Relaxed structures: Nb4Al

In Nb4Al, every Nb atom was replaced by Ti, V, Zr or Ta. Each began in the structure of Nb4Al, and the atoms and the lattice relaxed within its symmetry.

Ti4Al (I4/mmm), relaxed in r2SCAN (VASP):
{"group": "I4/mmm", "cell": {"a": 2.904, "c": 20.114}, "sites": [["Al", "2a", 0, 0, 0], ["Ti", "4e", 0, 0, 0.1984], ["Ti", "4e", 0, 0, 0.403]]}

Ti4Al (I4/mmm), relaxed in PBEsol (Quantum ESPRESSO):
{"group": "I4/mmm", "cell": {"a": 2.853, "c": 20.145}, "sites": [["Al", "2a", 0, 0, 0], ["Ti", "4e", 0, 0, 0.1997], ["Ti", "4e", 0, 0, 0.4017]]}

V4Al (Fmmm), relaxed in PBEsol (Quantum ESPRESSO):
{"group": "Fmmm", "cell": {"a": 3.046, "b": 4.219, "c": 20.751}, "sites": [["Al", "4a", 0, 0, 0], ["V", "8i", 0, 0, 0.2008], ["V", "8i", 0, 0, 0.3957]]}

Zr4Al (I4/mmm), relaxed in PBEsol (Quantum ESPRESSO):
{"group": "I4/mmm", "cell": {"a": 3.112, "c": 21.658}, "sites": [["Al", "2a", 0, 0, 0], ["Zr", "4e", 0, 0, 0.1984], ["Zr", "4e", 0, 0, 0.4081]]}

Ta4Al (Fmmm), relaxed in r2SCAN (VASP):
{"group": "Fmmm", "cell": {"a": 3.396, "b": 4.545, "c": 22.819}, "sites": [["Al", "4a", 0, 0, 0], ["Ta", "8i", 0, 0, 0.1987], ["Ta", "8i", 0, 0, 0.4032]]}

Ta4Al (Fmmm), relaxed in PBEsol (Quantum ESPRESSO):
{"group": "Fmmm", "cell": {"a": 3.347, "b": 4.531, "c": 22.68}, "sites": [["Al", "4a", 0, 0, 0], ["Ta", "8i", 0, 0, 0.1991], ["Ta", "8i", 0, 0, 0.4026]]}

V4Al (Fmmm), held on the lattice of Nb4Al, relaxed in r2SCAN (VASP):
{"group": "Fmmm", "cell": {"a": 3.406, "b": 4.438, "c": 23.199}, "sites": [["Al", "4a", 0, 0, 0], ["V", "8i", 0, 0, 0.2001], ["V", "8i", 0, 0, 0.3911]]}

V4Al (Fmmm), held on the lattice of Nb4Al, relaxed in PBEsol (Quantum ESPRESSO):
{"group": "Fmmm", "cell": {"a": 3.367, "b": 4.436, "c": 22.898}, "sites": [["Al", "4a", 0, 0, 0], ["V", "8i", 0, 0, 0.2004], ["V", "8i", 0, 0, 0.3888]]}
